Relaxed structures: PdTe

In PdTe, one Pd atom in 16 was replaced by V, Ge or Se. All runs used one cell of 32 atoms, in which the atoms and the lattice relaxed.

PdTe (P63/mmc), relaxed in r2SCAN+D3(BJ)-ATM:
{"group": "P6_3/mmc", "cell": {"a": 4.167, "c": 5.706}, "sites": [["Pd", "2a", 0, 0, 0], ["Te", "2c", "1/3", "2/3", 0.25]]}

V substituting for Pd in PdTe (P63/mmc), 1 in 16, spin-polarized, relaxed in r2SCAN:
{"group": "P-3m1", "cell": {"a": 8.365, "c": 11.512}, "sites": [["Pd", "1b", 0, 0, 0.5], ["Pd", "2c", 0, 0, 0.2498], ["Pd", "3e", 0, 0.5, 0], ["Pd", "3f", 0, 0.5, 0.5], ["Pd", "6i", 0.0056, 0.5028, 0.75], ["Te", "2d", "1/3", "2/3", 0.3832], ["Te", "2d", "1/3", "2/3", 0.8786], ["Te", "6i", 0.1668, 0.3335, 0.1261], ["Te", "6i", 0.1669, 0.3339, 0.6255], ["V", "1a", 0, 0, 0]]}

V substituting for Pd in PdTe (P63/mmc), 1 in 16, spin-polarized, relaxed in PBEsol:
{"group": "P-3m1", "cell": {"a": 8.325, "c": 11.211}, "sites": [["Pd", "1b", 0, 0, 0.5], ["Pd", "2c", 0, 0, 0.2487], ["Pd", "3e", 0, 0.5, 0], ["Pd", "3f", 0, 0.5, 0.5], ["Pd", "6i", 0.0039, 0.502, 0.7509], ["Te", "2d", "1/3", "2/3", 0.3795], ["Te", "2d", "1/3", "2/3", 0.8776], ["Te", "6i", 0.1652, 0.3305, 0.1247], ["Te", "6i", 0.167, 0.334, 0.6243], ["V", "1a", 0, 0, 0]]}

V substituting for Pd in PdTe (P63/mmc), 1 in 16, spin-polarized, relaxed in r2SCAN+D3(BJ)-ATM:
{"group": "P-3m1", "cell": {"a": 8.333, "c": 11.453}, "sites": [["Pd", "1b", 0, 0, 0.5], ["Pd", "2c", 0, 0, 0.2498], ["Pd", "3e", 0, 0.5, 0], ["Pd", "3f", 0, 0.5, 0.5], ["Pd", "6i", 0.005, 0.5025, 0.75], ["Te", "2d", "1/3", "2/3", 0.3823], ["Te", "2d", "1/3", "2/3", 0.8782], ["Te", "6i", 0.1666, 0.3333, 0.1259], ["Te", "6i", 0.1669, 0.3339, 0.6253], ["V", "1a", 0, 0, 0]]}

Ge substituting for Pd in PdTe (P63/mmc), 1 in 16, relaxed in r2SCAN:
{"group": "P-3m1", "cell": {"a": 8.397, "c": 11.531}, "sites": [["Ge", "1a", 0, 0, 0], ["Pd", "1b", 0, 0, 0.5], ["Pd", "2c", 0, 0, 0.2498], ["Pd", "3e", 0, 0.5, 0], ["Pd", "3f", 0, 0.5, 0.5], ["Pd", "6i", 0, 0.5, 0.7479], ["Te", "2d", "1/3", "2/3", 0.3816], ["Te", "2d", "1/3", "2/3", 0.876], ["Te", "6i", 0.1672, 0.3345, 0.6247], ["Te", "6i", 0.1715, 0.343, 0.131]]}

Ge substituting for Pd in PdTe (P63/mmc), 1 in 16, relaxed in PBEsol:
{"group": "P-3m1", "cell": {"a": 8.367, "c": 11.231}, "sites": [["Ge", "1a", 0, 0, 0], ["Pd", "1b", 0, 0, 0.5], ["Pd", "2c", 0, 0, 0.2465], ["Pd", "3e", 0, 0.5, 0], ["Pd", "3f", 0, 0.5, 0.5], ["Pd", "6i", 0, 0.5, 0.7482], ["Te", "2d", "1/3", "2/3", 0.3815], ["Te", "2d", "1/3", "2/3", 0.8749], ["Te", "6i", 0.1668, 0.3337, 0.6249], ["Te", "6i", 0.1724, 0.3448, 0.1307]]}

Ge substituting for Pd in PdTe (P63/mmc), 1 in 16, relaxed in r2SCAN+D3(BJ)-ATM:
{"group": "P-3m1", "cell": {"a": 8.364, "c": 11.473}, "sites": [["Ge", "1a", 0, 0, 0], ["Pd", "1b", 0, 0, 0.5], ["Pd", "2c", 0, 0, 0.2496], ["Pd", "3e", 0, 0.5, 0], ["Pd", "3f", 0, 0.5, 0.5], ["Pd", "6i", 0, 0.5, 0.2521], ["Te", "2d", "1/3", "2/3", 0.3811], ["Te", "2d", "1/3", "2/3", 0.8755], ["Te", "6i", 0.1672, 0.3344, 0.6246], ["Te", "6i", 0.1714, 0.3428, 0.1308]]}

Se substituting for Pd in PdTe (P63/mmc), 1 in 16, relaxed in r2SCAN:
{"group": "P-3m1", "cell": {"a": 8.414, "c": 11.535}, "sites": [["Pd", "1b", 0, 0, 0.5], ["Pd", "2c", 0, 0, 0.2496], ["Pd", "3e", 0, 0.5, 0], ["Pd", "3f", 0, 0.5, 0.5], ["Pd", "6i", 0.0026, 0.5013, 0.2533], ["Se", "1a", 0, 0, 0], ["Te", "2d", "1/3", "2/3", 0.3792], ["Te", "2d", "1/3", "2/3", 0.8731], ["Te", "6i", 0.167, 0.334, 0.6245], ["Te", "6i", 0.1743, 0.3485, 0.1331]]}

Se substituting for Pd in PdTe (P63/mmc), 1 in 16, relaxed in PBEsol:
{"group": "P-3m1", "cell": {"a": 8.38, "c": 11.239}, "sites": [["Pd", "1b", 0, 0, 0.5], ["Pd", "2c", 0, 0, 0.2467], ["Pd", "3e", 0, 0.5, 0], ["Pd", "3f", 0, 0.5, 0.5], ["Pd", "6i", 0.001, 0.5005, 0.2528], ["Se", "1a", 0, 0, 0], ["Te", "2d", "1/3", "2/3", 0.3804], ["Te", "2d", "1/3", "2/3", 0.8733], ["Te", "6i", 0.1668, 0.3336, 0.6247], ["Te", "6i", 0.1748, 0.3495, 0.1331]]}

Se substituting for Pd in PdTe (P63/mmc), 1 in 16, relaxed in r2SCAN+D3(BJ)-ATM:
{"group": "P-3m1", "cell": {"a": 8.381, "c": 11.478}, "sites": [["Pd", "1b", 0, 0, 0.5], ["Pd", "2c", 0, 0, 0.2495], ["Pd", "3e", 0, 0.5, 0], ["Pd", "3f", 0, 0.5, 0.5], ["Pd", "6i", 0.0022, 0.5011, 0.2533], ["Se", "1a", 0, 0, 0], ["Te", "2d", "1/3", "2/3", 0.3793], ["Te", "2d", "1/3", "2/3", 0.8731], ["Te", "6i", 0.167, 0.334, 0.6245], ["Te", "6i", 0.1741, 0.3482, 0.133]]}
